Relaxed structures: Sc4RuRh2Sn

One point defect at a time was put into Sc4RuRh2Sn: Sc vacancy (11-fold site); Sn-on-Sc antisite (14-fold site); Sc-on-Ru antisite. The perfect cell has 32 atoms. Its lattice was held, and the atoms relaxed.

A neutral Sc vacancy (11-fold site) in Sc4RuRh2Sn (R-3m), 32-atom cell, relaxed in r2SCAN:
{"group": "R3m", "cell": {"a": 9.264, "c": 23.152}, "sites": [["Rh", "3a", 0, 0, 0.2502], ["Rh", "3a", 0, 0, 0.7477], ["Rh", "9b", 0.0003, 0.5002, 0.7507], ["Rh", "9b", 0.0004, 0.5002, 0.2534], ["Ru", "3a", 0, 0, 0.996], ["Ru", "9b", 0.001, 0.5005, 0.0022], ["Sc", "3a", 0, 0, 0.3696], ["Sc", "3a", 0, 0, 0.6335], ["Sc", "3a", 0, 0, 0.8778], ["Sc", "9b", 0.0032, 0.5016, 0.628], ["Sc", "9b", 0.1713, 0.3425, 0.7029], ["Sc", "9b", 0.1724, 0.3448, 0.2217], ["Sc", "9b", 0.173, 0.346, 0.4529], ["Sn", "3a", 0, 0, 0.4972], ["Sn", "9b", 0.201, 0.4019, 0.8259]]}

A neutral Sc vacancy (11-fold site) in Sc4RuRh2Sn (R-3m), 32-atom cell, relaxed in PBEsol:
{"group": "R3m", "cell": {"a": 9.186, "c": 22.96}, "sites": [["Rh", "3a", 0, 0, 0.2527], ["Rh", "3a", 0, 0, 0.7497], ["Rh", "9b", 0.0002, 0.5001, 0.7466], ["Rh", "9b", 0.1669, 0.3338, 0.5824], ["Ru", "3a", 0, 0, 0.0037], ["Ru", "9b", 0.1673, 0.3347, 0.3309], ["Sc", "3a", 0, 0, 0.1223], ["Sc", "3a", 0, 0, 0.3668], ["Sc", "3a", 0, 0, 0.6303], ["Sc", "9b", 0.0086, 0.5043, 0.6305], ["Sc", "9b", 0.012, 0.506, 0.1115], ["Sc", "9b", 0.0133, 0.5066, 0.88], ["Sc", "9b", 0.1683, 0.3367, 0.7056], ["Sn", "3a", 0, 0, 0.5032], ["Sn", "9b", 0.0738, 0.5369, 0.5081]]}

A neutral Sn-on-Sc antisite (14-fold site) in Sc4RuRh2Sn (R-3m), 32-atom cell, relaxed in r2SCAN:
{"group": "R3m", "cell": {"a": 9.264, "c": 23.152}, "sites": [["Rh", "3a", 0, 0, 0.2493], ["Rh", "3a", 0, 0, 0.7506], ["Rh", "9b", 0.0023, 0.5012, 0.7521], ["Rh", "9b", 0.0035, 0.5018, 0.2471], ["Ru", "3a", 0, 0, 0.4993], ["Ru", "9b", 0.0012, 0.5006, 0.4998], ["Sc", "3a", 0, 0, 0.133], ["Sc", "3a", 0, 0, 0.3847], ["Sc", "3a", 0, 0, 0.6162], ["Sc", "9b", 0.0026, 0.5013, 0.3843], ["Sc", "9b", 0.0089, 0.5045, 0.6151], ["Sc", "9b", 0.1671, 0.3342, 0.2027], ["Sc", "9b", 0.1676, 0.3352, 0.464], ["Sn", "3a", 0, 0, 0.006], ["Sn", "3a", 0, 0, 0.8685], ["Sn", "9b", 0.0035, 0.5018, 0.9991]]}

A neutral Sn-on-Sc antisite (14-fold site) in Sc4RuRh2Sn (R-3m), 32-atom cell, relaxed in PBEsol:
{"group": "R3m", "cell": {"a": 9.186, "c": 22.96}, "sites": [["Rh", "3a", 0, 0, 0.251], ["Rh", "3a", 0, 0, 0.7499], ["Rh", "9b", 0.1676, 0.3352, 0.0814], ["Rh", "9b", 0.1684, 0.3367, 0.5858], ["Ru", "3a", 0, 0, 0.0007], ["Ru", "9b", 0.1668, 0.3336, 0.3336], ["Sc", "3a", 0, 0, 0.1156], ["Sc", "3a", 0, 0, 0.3676], ["Sc", "3a", 0, 0, 0.8837], ["Sc", "9b", 0.0007, 0.5003, 0.6305], ["Sc", "9b", 0.0016, 0.5008, 0.3694], ["Sc", "9b", 0.1677, 0.3354, 0.4491], ["Sc", "9b", 0.1705, 0.3409, 0.218], ["Sn", "3a", 0, 0, 0.4948], ["Sn", "3a", 0, 0, 0.6313], ["Sn", "9b", 0.1681, 0.3362, 0.834]]}

A neutral Sc-on-Ru antisite in Sc4RuRh2Sn (R-3m), 32-atom cell, relaxed in r2SCAN:
{"group": "R-3m", "cell": {"a": 9.264, "c": 23.152}, "sites": [["Rh", "6c", 0, 0, 0.2518], ["Rh", "18h", 0.0085, 0.5043, 0.7454], ["Ru", "9e", 0, 0.5, 0], ["Sc", "3a", 0, 0, 0], ["Sc", "6c", 0, 0, 0.1233], ["Sc", "6c", 0, 0, 0.3715], ["Sc", "18h", 0.0039, 0.502, 0.1159], ["Sc", "18h", 0.0157, 0.5078, 0.371], ["Sn", "3b", 0, 0, 0.5], ["Sn", "9d", 0, 0.5, 0.5]]}

A neutral Sc-on-Ru antisite in Sc4RuRh2Sn (R-3m), 32-atom cell, relaxed in PBEsol:
{"group": "R-3m", "cell": {"a": 9.186, "c": 22.96}, "sites": [["Rh", "6c", 0, 0, 0.2519], ["Rh", "18h", 0.0071, 0.5036, 0.7458], ["Ru", "9e", 0, 0.5, 0], ["Sc", "3a", 0, 0, 0], ["Sc", "6c", 0, 0, 0.123], ["Sc", "6c", 0, 0, 0.3715], ["Sc", "18h", 0.0035, 0.5018, 0.116], ["Sc", "18h", 0.0151, 0.5076, 0.371], ["Sn", "3b", 0, 0, 0.5], ["Sn", "9d", 0, 0.5, 0.5]]}
